Relaxed structures: MgO

In MgO, every O atom was replaced by S, Se or Te. Each began in the structure of MgO, and the atoms and the lattice relaxed within its symmetry.

MgO (P3m1), relaxed in r2SCAN+D3(BJ)+SOC (our DFT code):
{"group": "P3m1", "cell": {"a": 3.245, "c": 15.408}, "sites": [["Mg", "1a", 0, 0, 0.3326], ["Mg", "1a", 0, 0, 0.6643], ["Mg", "1a", 0, 0, 0.9988], ["Mg", "1b", "1/3", "2/3", 0.167], ["Mg", "1b", "1/3", "2/3", 0.4982], ["Mg", "1c", "2/3", "1/3", 0.8326], ["O", "1a", 0, 0, 0.1277], ["O", "1a", 0, 0, 0.4602], ["O", "1a", 0, 0, 0.7933], ["O", "1b", "1/3", "2/3", 0.2946], ["O", "1b", "1/3", "2/3", 0.6258], ["O", "1c", "2/3", "1/3", 0.9602]]}

MgS (P3m1), relaxed in r2SCAN+D3(BJ)+SOC (our DFT code):
{"group": "P3m1", "cell": {"a": 3.999, "c": 19.355}, "sites": [["Mg", "1a", 0, 0, 0.3333], ["Mg", "1a", 0, 0, 0.6659], ["Mg", "1a", 0, 0, 0.9996], ["Mg", "1b", "1/3", "2/3", 0.167], ["Mg", "1b", "1/3", "2/3", 0.4997], ["Mg", "1c", "2/3", "1/3", 0.8334], ["S", "1a", 0, 0, 0.1261], ["S", "1a", 0, 0, 0.4594], ["S", "1a", 0, 0, 0.7924], ["S", "1b", "1/3", "2/3", 0.2931], ["S", "1b", "1/3", "2/3", 0.6258], ["S", "1c", "2/3", "1/3", 0.9595]]}

MgSe (P3m1), relaxed in r2SCAN (our DFT code):
{"group": "P3m1", "cell": {"a": 4.216, "c": 20.499}, "sites": [["Mg", "1a", 0, 0, 0.3335], ["Mg", "1a", 0, 0, 0.6663], ["Mg", "1a", 0, 0, 0.9998], ["Mg", "1b", "1/3", "2/3", 0.1671], ["Mg", "1b", "1/3", "2/3", 0.5], ["Mg", "1c", "2/3", "1/3", 0.8336], ["Se", "1a", 0, 0, 0.1258], ["Se", "1a", 0, 0, 0.4592], ["Se", "1a", 0, 0, 0.7923], ["Se", "1b", "1/3", "2/3", 0.2928], ["Se", "1b", "1/3", "2/3", 0.6257], ["Se", "1c", "2/3", "1/3", 0.9593]]}

MgSe (P3m1), relaxed in PBEsol (our DFT code):
{"group": "P3m1", "cell": {"a": 4.212, "c": 20.43}, "sites": [["Mg", "1a", 0, 0, 0.3334], ["Mg", "1a", 0, 0, 0.6661], ["Mg", "1a", 0, 0, 0.9997], ["Mg", "1b", "1/3", "2/3", 0.1671], ["Mg", "1b", "1/3", "2/3", 0.4998], ["Mg", "1c", "2/3", "1/3", 0.8335], ["Se", "1a", 0, 0, 0.1259], ["Se", "1a", 0, 0, 0.4593], ["Se", "1a", 0, 0, 0.7923], ["Se", "1b", "1/3", "2/3", 0.2929], ["Se", "1b", "1/3", "2/3", 0.6258], ["Se", "1c", "2/3", "1/3", 0.9594]]}

MgSe (P3m1), relaxed in r2SCAN+D3(BJ)+SOC (our DFT code):
{"group": "P3m1", "cell": {"a": 4.193, "c": 20.381}, "sites": [["Mg", "1a", 0, 0, 0.3335], ["Mg", "1a", 0, 0, 0.6663], ["Mg", "1a", 0, 0, 0.9998], ["Mg", "1b", "1/3", "2/3", 0.1671], ["Mg", "1b", "1/3", "2/3", 0.5], ["Mg", "1c", "2/3", "1/3", 0.8335], ["Se", "1a", 0, 0, 0.1258], ["Se", "1a", 0, 0, 0.4593], ["Se", "1a", 0, 0, 0.7923], ["Se", "1b", "1/3", "2/3", 0.2928], ["Se", "1b", "1/3", "2/3", 0.6257], ["Se", "1c", "2/3", "1/3", 0.9593]]}

MgSe (P3m1), relaxed in AM05 (SIESTA):
{"group": "P3m1", "cell": {"a": 4.259, "c": 20.622}, "sites": [["Mg", "1a", 0, 0, 0.3334], ["Mg", "1a", 0, 0, 0.666], ["Mg", "1a", 0, 0, 0.9997], ["Mg", "1b", "1/3", "2/3", 0.1671], ["Mg", "1b", "1/3", "2/3", 0.4998], ["Mg", "1c", "2/3", "1/3", 0.8335], ["Se", "1a", 0, 0, 0.126], ["Se", "1a", 0, 0, 0.4594], ["Se", "1a", 0, 0, 0.7924], ["Se", "1b", "1/3", "2/3", 0.2931], ["Se", "1b", "1/3", "2/3", 0.6257], ["Se", "1c", "2/3", "1/3", 0.9594]]}

MgTe (P3m1), relaxed in r2SCAN (our DFT code):
{"group": "P3m1", "cell": {"a": 4.576, "c": 22.373}, "sites": [["Mg", "1a", 0, 0, 0.0001], ["Mg", "1a", 0, 0, 0.3337], ["Mg", "1a", 0, 0, 0.6668], ["Mg", "1b", "1/3", "2/3", 0.1671], ["Mg", "1b", "1/3", "2/3", 0.5004], ["Mg", "1c", "2/3", "1/3", 0.8337], ["Te", "1a", 0, 0, 0.1254], ["Te", "1a", 0, 0, 0.459], ["Te", "1a", 0, 0, 0.7921], ["Te", "1b", "1/3", "2/3", 0.2923], ["Te", "1b", "1/3", "2/3", 0.6257], ["Te", "1c", "2/3", "1/3", 0.959]]}

MgTe (P3m1), relaxed in r2SCAN+D3(BJ)+SOC (our DFT code):
{"group": "P3m1", "cell": {"a": 4.548, "c": 22.242}, "sites": [["Mg", "1a", 0, 0, 0.0001], ["Mg", "1a", 0, 0, 0.3337], ["Mg", "1a", 0, 0, 0.6668], ["Mg", "1b", "1/3", "2/3", 0.1671], ["Mg", "1b", "1/3", "2/3", 0.5004], ["Mg", "1c", "2/3", "1/3", 0.8337], ["Te", "1a", 0, 0, 0.1254], ["Te", "1a", 0, 0, 0.459], ["Te", "1a", 0, 0, 0.7921], ["Te", "1b", "1/3", "2/3", 0.2923], ["Te", "1b", "1/3", "2/3", 0.6257], ["Te", "1c", "2/3", "1/3", 0.959]]}
